Relaxed structures: TiSn3S6Te2

A uniaxial stress strained TiSn3S6Te2 along [11-20]. Positive strain is tensile. Indices refer to the conventional cell of the ordered crystal (P3m1). The atoms and the rest of the lattice relaxed, so that the only stress is the imposed one.

TiSn3S6Te2 (P3m1), relaxed in r2SCAN+D3(BJ) (our DFT code):
{"group": "P3m1", "cell": {"a": 3.692, "c": 24.64}, "sites": [["S", "1a", 0, 0, 0.5023], ["S", "1a", 0, 0, 0.742], ["S", "1b", "1/3", "2/3", 0.1282], ["S", "1b", "1/3", "2/3", 0.6201], ["S", "1c", "2/3", "1/3", 0.3812], ["S", "1c", "2/3", "1/3", 0.8601], ["Sn", "1b", "1/3", "2/3", 0.8007], ["Sn", "1c", "2/3", "1/3", 0.069], ["Sn", "1c", "2/3", "1/3", 0.5612], ["Te", "1a", 0, 0, 0.2602], ["Te", "1a", 0, 0, 0.9901], ["Ti", "1b", "1/3", "2/3", 0.3348]]}

TiSn3S6Te2 (P3m1), relaxed in HSE06+D3(BJ) (our DFT code):
{"group": "P3m1", "cell": {"a": 3.647, "c": 23.664}, "sites": [["S", "1a", 0, 0, 0.5001], ["S", "1a", 0, 0, 0.7413], ["S", "1b", "1/3", "2/3", 0.1305], ["S", "1b", "1/3", "2/3", 0.622], ["S", "1c", "2/3", "1/3", 0.3821], ["S", "1c", "2/3", "1/3", 0.8636], ["Sn", "1b", "1/3", "2/3", 0.8021], ["Sn", "1c", "2/3", "1/3", 0.0691], ["Sn", "1c", "2/3", "1/3", 0.5611], ["Te", "1a", 0, 0, 0.2569], ["Te", "1a", 0, 0, 0.988], ["Ti", "1b", "1/3", "2/3", 0.3333]]}

TiSn3S6Te2 (P3m1), relaxed in optB88-vdW (CP2K):
{"group": "P3m1", "cell": {"a": 3.768, "c": 24.483}, "sites": [["S", "1a", 0, 0, 0.5013], ["S", "1a", 0, 0, 0.7385], ["S", "1b", "1/3", "2/3", 0.1304], ["S", "1b", "1/3", "2/3", 0.6224], ["S", "1c", "2/3", "1/3", 0.3821], ["S", "1c", "2/3", "1/3", 0.8602], ["Sn", "1b", "1/3", "2/3", 0.799], ["Sn", "1c", "2/3", "1/3", 0.0694], ["Sn", "1c", "2/3", "1/3", 0.562], ["Te", "1a", 0, 0, 0.2611], ["Te", "1a", 0, 0, 0.9867], ["Ti", "1b", "1/3", "2/3", 0.3369]]}

TiSn3S6Te2 (P3m1), -1.5% uniaxial strain along [11-20], relaxed in r2SCAN+D3(BJ) (our DFT code):
{"group": "Cm", "cell": {"a": 6.423, "b": 3.636, "c": 24.726, "beta": 90.04}, "sites": [["S", "2a", 0.0047, 0, 0.4978], ["S", "2a", 0.1664, 0.5, 0.8717], ["S", "2a", 0.1706, 0.5, 0.3799], ["S", "2a", 0.3305, 0, 0.1398], ["S", "2a", 0.3321, 0, 0.6186], ["S", "2a", 0.4965, 0.5, 0.258], ["Sn", "2a", 0.1637, 0.5, 0.1993], ["Sn", "2a", 0.3342, 0, 0.931], ["Sn", "2a", 0.3376, 0, 0.4388], ["Te", "2a", 0.0036, 0, 0.01], ["Te", "2a", 0.4962, 0.5, 0.7398], ["Ti", "2a", 0.164, 0.5, 0.6653]]}

TiSn3S6Te2 (P3m1), -1.5% uniaxial strain along [11-20], relaxed in rVV10 (our DFT code):
{"group": "Cm", "cell": {"a": 6.547, "b": 3.703, "c": 24.537, "beta": 90.12}, "sites": [["S", "2a", 0.0055, 0, 0.4988], ["S", "2a", 0.1667, 0.5, 0.8692], ["S", "2a", 0.1708, 0.5, 0.3773], ["S", "2a", 0.3289, 0, 0.1384], ["S", "2a", 0.3315, 0, 0.618], ["S", "2a", 0.4956, 0.5, 0.2606], ["Sn", "2a", 0.1626, 0.5, 0.2], ["Sn", "2a", 0.3349, 0, 0.9303], ["Sn", "2a", 0.3382, 0, 0.4379], ["Te", "2a", 0.0051, 0, 0.0145], ["Te", "2a", 0.4967, 0.5, 0.7408], ["Ti", "2a", 0.1635, 0.5, 0.6642]]}

TiSn3S6Te2 (P3m1), -1.5% uniaxial strain along [11-20], relaxed in HSE06+D3(BJ) (our DFT code):
{"group": "Cm", "cell": {"a": 6.34, "b": 3.592, "c": 23.759, "beta": 90.04}, "sites": [["S", "2a", 0.0037, 0, 0.5001], ["S", "2a", 0.1668, 0.5, 0.8692], ["S", "2a", 0.1693, 0.5, 0.378], ["S", "2a", 0.3304, 0, 0.1364], ["S", "2a", 0.3326, 0, 0.6177], ["S", "2a", 0.4964, 0.5, 0.2589], ["Sn", "2a", 0.1636, 0.5, 0.1981], ["Sn", "2a", 0.3348, 0, 0.9307], ["Sn", "2a", 0.3365, 0, 0.439], ["Te", "2a", 0.0043, 0, 0.0122], ["Te", "2a", 0.4958, 0.5, 0.7432], ["Ti", "2a", 0.1658, 0.5, 0.6667]]}

TiSn3S6Te2 (P3m1), -3% uniaxial strain along [11-20], relaxed in r2SCAN+D3(BJ) (our DFT code):
{"group": "Cm", "cell": {"a": 6.452, "b": 3.581, "c": 24.811, "beta": 90.08}, "sites": [["S", "2a", 0.0062, 0, 0.498], ["S", "2a", 0.1659, 0.5, 0.8715], ["S", "2a", 0.1713, 0.5, 0.3799], ["S", "2a", 0.3299, 0, 0.1398], ["S", "2a", 0.3316, 0, 0.6183], ["S", "2a", 0.4955, 0.5, 0.2582], ["Sn", "2a", 0.1631, 0.5, 0.1994], ["Sn", "2a", 0.3346, 0, 0.9307], ["Sn", "2a", 0.3386, 0, 0.4389], ["Te", "2a", 0.008, 0, 0.0104], ["Te", "2a", 0.4934, 0.5, 0.7397], ["Ti", "2a", 0.162, 0.5, 0.6652]]}

TiSn3S6Te2 (P3m1), -3% uniaxial strain along [11-20], relaxed in rVV10 (our DFT code):
{"group": "Cm", "cell": {"a": 6.572, "b": 3.647, "c": 24.68, "beta": 90.16}, "sites": [["S", "2a", 0.0085, 0, 0.499], ["S", "2a", 0.1672, 0.5, 0.8684], ["S", "2a", 0.173, 0.5, 0.3776], ["S", "2a", 0.3256, 0, 0.139], ["S", "2a", 0.3308, 0, 0.6176], ["S", "2a", 0.4917, 0.5, 0.261], ["Sn", "2a", 0.1592, 0.5, 0.2005], ["Sn", "2a", 0.3368, 0, 0.9293], ["Sn", "2a", 0.3409, 0, 0.4381], ["Te", "2a", 0.0107, 0, 0.015], ["Te", "2a", 0.4939, 0.5, 0.7405], ["Ti", "2a", 0.1615, 0.5, 0.664]]}

TiSn3S6Te2 (P3m1), -3% uniaxial strain along [11-20], relaxed in HSE06+D3(BJ) (our DFT code):
{"group": "Cm", "cell": {"a": 6.362, "b": 3.538, "c": 23.854, "beta": 90.08}, "sites": [["S", "2a", 0.0072, 0, 0.5003], ["S", "2a", 0.1664, 0.5, 0.869], ["S", "2a", 0.1714, 0.5, 0.378], ["S", "2a", 0.3291, 0, 0.1364], ["S", "2a", 0.3311, 0, 0.6173], ["S", "2a", 0.4941, 0.5, 0.259], ["Sn", "2a", 0.162, 0.5, 0.1981], ["Sn", "2a", 0.3359, 0, 0.9305], ["Sn", "2a", 0.3393, 0, 0.4391], ["Te", "2a", 0.0087, 0, 0.0123], ["Te", "2a", 0.4921, 0.5, 0.7431], ["Ti", "2a", 0.1627, 0.5, 0.6667]]}

TiSn3S6Te2 (P3m1), -4.5% uniaxial strain along [11-20], relaxed in r2SCAN+D3(BJ) (our DFT code):
{"group": "Cm", "cell": {"a": 6.48, "b": 3.526, "c": 24.894, "beta": 90.09}, "sites": [["S", "2a", 0.0114, 0, 0.4981], ["S", "2a", 0.1644, 0.5, 0.8715], ["S", "2a", 0.1755, 0.5, 0.3798], ["S", "2a", 0.3282, 0, 0.1397], ["S", "2a", 0.3298, 0, 0.618], ["S", "2a", 0.493, 0.5, 0.2583], ["Sn", "2a", 0.1612, 0.5, 0.1994], ["Sn", "2a", 0.3342, 0, 0.9307], ["Sn", "2a", 0.3434, 0, 0.4389], ["Te", "2a", 0.0114, 0, 0.0105], ["Te", "2a", 0.4889, 0.5, 0.7398], ["Ti", "2a", 0.1586, 0.5, 0.6652]]}

TiSn3S6Te2 (P3m1), -4.5% uniaxial strain along [11-20], relaxed in rVV10 (our DFT code):
{"group": "Cm", "cell": {"a": 6.546, "b": 3.591, "c": 25.077, "beta": 90.59}, "sites": [["S", "2a", 0.0031, 0, 0.7364], ["S", "2a", 0.0099, 0, 0.5005], ["S", "2a", 0.1535, 0.5, 0.1372], ["S", "2a", 0.1794, 0.5, 0.6209], ["S", "2a", 0.3258, 0, 0.3836], ["S", "2a", 0.3432, 0, 0.8574], ["Sn", "2a", 0.1734, 0.5, 0.7966], ["Sn", "2a", 0.3233, 0, 0.0764], ["Sn", "2a", 0.3447, 0, 0.5608], ["Te", "2a", 0.0095, 0, 0.9818], ["Te", "2a", 0.4809, 0.5, 0.2612], ["Ti", "2a", 0.1532, 0.5, 0.3371]]}

TiSn3S6Te2 (P3m1), -4.5% uniaxial strain along [11-20], relaxed in HSE06+D3(BJ) (our DFT code):
{"group": "Cm", "cell": {"a": 6.391, "b": 3.483, "c": 23.933, "beta": 90.1}, "sites": [["S", "2a", 0.0104, 0, 0.5004], ["S", "2a", 0.1663, 0.5, 0.8688], ["S", "2a", 0.173, 0.5, 0.3779], ["S", "2a", 0.3269, 0, 0.1365], ["S", "2a", 0.331, 0, 0.617], ["S", "2a", 0.4904, 0.5, 0.2593], ["Sn", "2a", 0.1592, 0.5, 0.1983], ["Sn", "2a", 0.3368, 0, 0.9303], ["Sn", "2a", 0.3417, 0, 0.4392], ["Te", "2a", 0.0141, 0, 0.0128], ["Te", "2a", 0.4894, 0.5, 0.743], ["Ti", "2a", 0.1609, 0.5, 0.6665]]}

TiSn3S6Te2 (P3m1), -4.5% uniaxial strain along [11-20], relaxed in optB88-vdW (CP2K):
{"group": "Cm", "cell": {"a": 6.549, "b": 3.599, "c": 25.177, "beta": 90.53}, "sites": [["S", "2a", 0.0014, 0, 0.7355], ["S", "2a", 0.0078, 0, 0.5005], ["S", "2a", 0.1559, 0.5, 0.1376], ["S", "2a", 0.1772, 0.5, 0.6202], ["S", "2a", 0.3274, 0, 0.3841], ["S", "2a", 0.3408, 0, 0.8557], ["Sn", "2a", 0.1713, 0.5, 0.7953], ["Sn", "2a", 0.3252, 0, 0.0773], ["Sn", "2a", 0.3426, 0, 0.5605], ["Te", "2a", 0.0116, 0, 0.9813], ["Te", "2a", 0.4834, 0.5, 0.2636], ["Ti", "2a", 0.1555, 0.5, 0.3384]]}

TiSn3S6Te2 (P3m1), -4.5% uniaxial strain along [11-20], other dimensions held, relaxed in r2SCAN+D3(BJ) (our DFT code):
{"group": "Cm", "cell": {"a": 6.394, "b": 3.526, "c": 24.64, "beta": 90.0}, "sites": [["S", "2a", 0.0102, 0, 0.4988], ["S", "2a", 0.1652, 0.5, 0.8706], ["S", "2a", 0.1746, 0.5, 0.3788], ["S", "2a", 0.3291, 0, 0.6171], ["S", "2a", 0.3301, 0, 0.1389], ["S", "2a", 0.4939, 0.5, 0.2592], ["Sn", "2a", 0.1625, 0.5, 0.1995], ["Sn", "2a", 0.3348, 0, 0.9307], ["Sn", "2a", 0.3424, 0, 0.4388], ["Te", "2a", 0.0097, 0, 0.0114], ["Te", "2a", 0.4891, 0.5, 0.7408], ["Ti", "2a", 0.1583, 0.5, 0.6653]]}

TiSn3S6Te2 (P3m1), -4.5% uniaxial strain along [11-20], other dimensions held, relaxed in rVV10 (our DFT code):
{"group": "Cm", "cell": {"a": 6.512, "b": 3.591, "c": 24.431, "beta": 90.0}, "sites": [["S", "2a", 0.007, 0, 0.5006], ["S", "2a", 0.1651, 0.5, 0.8617], ["S", "2a", 0.1714, 0.5, 0.3774], ["S", "2a", 0.3292, 0, 0.1411], ["S", "2a", 0.3317, 0, 0.615], ["S", "2a", 0.4931, 0.5, 0.2651], ["Sn", "2a", 0.1615, 0.5, 0.2035], ["Sn", "2a", 0.336, 0, 0.924], ["Sn", "2a", 0.3393, 0, 0.4389], ["Te", "2a", 0.0121, 0, 0.0198], ["Te", "2a", 0.4922, 0.5, 0.7402], ["Ti", "2a", 0.1615, 0.5, 0.6626]]}

TiSn3S6Te2 (P3m1), -4.5% uniaxial strain along [11-20], other dimensions held, relaxed in HSE06+D3(BJ) (our DFT code):
{"group": "Cm", "cell": {"a": 6.317, "b": 3.483, "c": 23.664, "beta": 90.0}, "sites": [["S", "2a", 0.0076, 0, 0.5011], ["S", "2a", 0.168, 0.5, 0.868], ["S", "2a", 0.1705, 0.5, 0.3769], ["S", "2a", 0.3267, 0, 0.1358], ["S", "2a", 0.3336, 0, 0.6159], ["S", "2a", 0.4895, 0.5, 0.2604], ["Sn", "2a", 0.1586, 0.5, 0.1986], ["Sn", "2a", 0.3376, 0, 0.9304], ["Sn", "2a", 0.339, 0, 0.439], ["Te", "2a", 0.0122, 0, 0.0139], ["Te", "2a", 0.4932, 0.5, 0.7438], ["Ti", "2a", 0.1635, 0.5, 0.6663]]}
